Trigonal Bi5SbSe2Te7 from first principles

The starting structure is that of Bi2Te3 (R-3m), with 2/9 of the Te replaced by Se and 1/6 of the Bi replaced by Sb in one ordered arrangement.

We optimised the atoms and lattice with plane-wave r2SCAN+D3(BJ) in our DFT code, keeping the symmetry. We then ran the hybrid HSE06@PBE (GPAW) on the result. For comparison we relaxed it with rVV10 (our DFT code).

Computing times, on virtual CPUs of a shared Intel Xeon (Granite Rapids) server
Method | k-points | One run
r2SCAN+D3(BJ) (our DFT code) | 7×7×1 | 2.9 min on 2 CPUs
r2SCAN+D3(BJ) (VASP) | 7×7×1 | not given
rVV10 (our DFT code) | 7×7×1 | 2.5 min on 2 CPUs
HSE06@PBE (GPAW) | 4×4×1 | not given
One run is the wall time to compute the 15-atom cell from scratch, at fixed geometry with those k-points, plus any analysis of its bands, orbitals and charges, which differs between methods.

Spin-orbit coupling is left out of the properties listed below, though the crystal holds Bi and Te.

The crystal is trigonal (P3m1). Its primitive cell in extended XYZ format, in Å:
15
Lattice="-2.1586 3.7388 0 -2.1586 -3.7388 0 0 0 30.8184" pbc="T T T"
Se 0 0 0.24
Se -2.159 1.246 3.544
Sb -2.159 -1.246 7.994
Te 0 0 24.435
Te 0 0 6.333
Te -2.159 1.246 9.97
Te -2.159 1.246 16.798
Te -2.159 -1.246 13.791
Te -2.159 -1.246 20.624
Te -2.159 -1.246 27.456
Bi 0 0 18.542
Bi 0 0 12.032
Bi -2.159 1.246 29.204
Bi -2.159 1.246 22.687
Bi -2.159 -1.246 2.078

Band gap (eV): r2SCAN+D3(BJ) gives 0.23, HSE06@PBE gives 0.34, rVV10 gives 0.08
Formation energy (eV/atom): r2SCAN+D3(BJ) gives −0.281, rVV10 gives −0.242
Volume per atom (Å³): r2SCAN+D3(BJ) gives 33.16, rVV10 gives 34.32
Bulk modulus (GPa): rVV10 gives 35
Shear modulus (GPa): rVV10 gives 20

The r2SCAN+D3(BJ) gap is so narrow that the bands may be crossed or inverted. The tight-binding model GFN1-xTB disagrees on the volume per atom, giving 29.02 Å³.

At 0 K, rVV10 finds no imaginary vibration at the zone centre.